Relaxed structures: W4S3Te5

One point defect at a time was put into W4S3Te5: S vacancy (site 2 of 3); Te vacancy (site 3 of 5). The perfect cell has 48 atoms. Its lattice was held, and the atoms relaxed.

A neutral S vacancy (site 2 of 3) in W4S3Te5 (P3m1), 48-atom cell, spin-polarized, relaxed in rVV10:
{"group": "P3m1", "cell": {"a": 6.89, "c": 27.104}, "sites": [["S", "1a", 0, 0, 0.1803], ["S", "1b", "1/3", "2/3", 0.9363], ["S", "3d", 0.0007, 0.5004, 0.6932], ["S", "3d", 0.3337, 0.1668, 0.9363], ["S", "3d", 0.5, 0, 0.1803], ["Te", "1a", 0, 0, 0.0552], ["Te", "1a", 0, 0, 0.5685], ["Te", "1b", "1/3", "2/3", 0.2992], ["Te", "1b", "1/3", "2/3", 0.4388], ["Te", "1b", "1/3", "2/3", 0.8111], ["Te", "3d", 0, 0.5, 0.0552], ["Te", "3d", 0.3326, 0.1663, 0.8111], ["Te", "3d", 0.3333, 0.1666, 0.2992], ["Te", "3d", 0.3334, 0.1667, 0.4389], ["Te", "3d", 0.5018, 0.0035, 0.5696], ["W", "1a", 0, 0, 0.3692], ["W", "1a", 0, 0, 0.8821], ["W", "1b", "1/3", "2/3", 0.126], ["W", "1b", "1/3", "2/3", 0.6398], ["W", "3d", 0.0002, 0.5001, 0.8818], ["W", "3d", 0.3246, 0.1623, 0.6395], ["W", "3d", 0.3333, "1/6", 0.126], ["W", "3d", 0.5001, 0.0002, 0.3691]]}

A neutral Te vacancy (site 3 of 5) in W4S3Te5 (P3m1), 48-atom cell, relaxed in rVV10:
{"group": "P3m1", "cell": {"a": 6.89, "c": 27.104}, "sites": [["S", "1a", 0, 0, 0.181], ["S", "1a", 0, 0, 0.6919], ["S", "1b", "1/3", "2/3", 0.9364], ["S", "3d", 0.3334, 0.1667, 0.9364], ["S", "3d", 0.5002, 0.0005, 0.6921], ["S", "3d", 0.5003, 0.0007, 0.1807], ["Te", "1a", 0, 0, 0.0555], ["Te", "1a", 0, 0, 0.5666], ["Te", "1b", "1/3", "2/3", 0.292], ["Te", "1b", "1/3", "2/3", 0.8112], ["Te", "3d", 0, 0.5, 0.0556], ["Te", "3d", 0.0012, 0.5006, 0.5669], ["Te", "3d", 0.3333, 0.1667, 0.8112], ["Te", "3d", 0.3349, 0.1675, 0.4394], ["Te", "3d", 0.3413, 0.1706, 0.3043], ["W", "1a", 0, 0, 0.3714], ["W", "1a", 0, 0, 0.882], ["W", "1b", "1/3", "2/3", 0.1263], ["W", "1b", "1/3", "2/3", 0.638], ["W", "3d", 0.0422, 0.5211, 0.3707], ["W", "3d", 0.333, 0.1665, 0.1263], ["W", "3d", 0.3332, 0.1666, 0.6375], ["W", "3d", 0.5, 0, 0.8819]]}
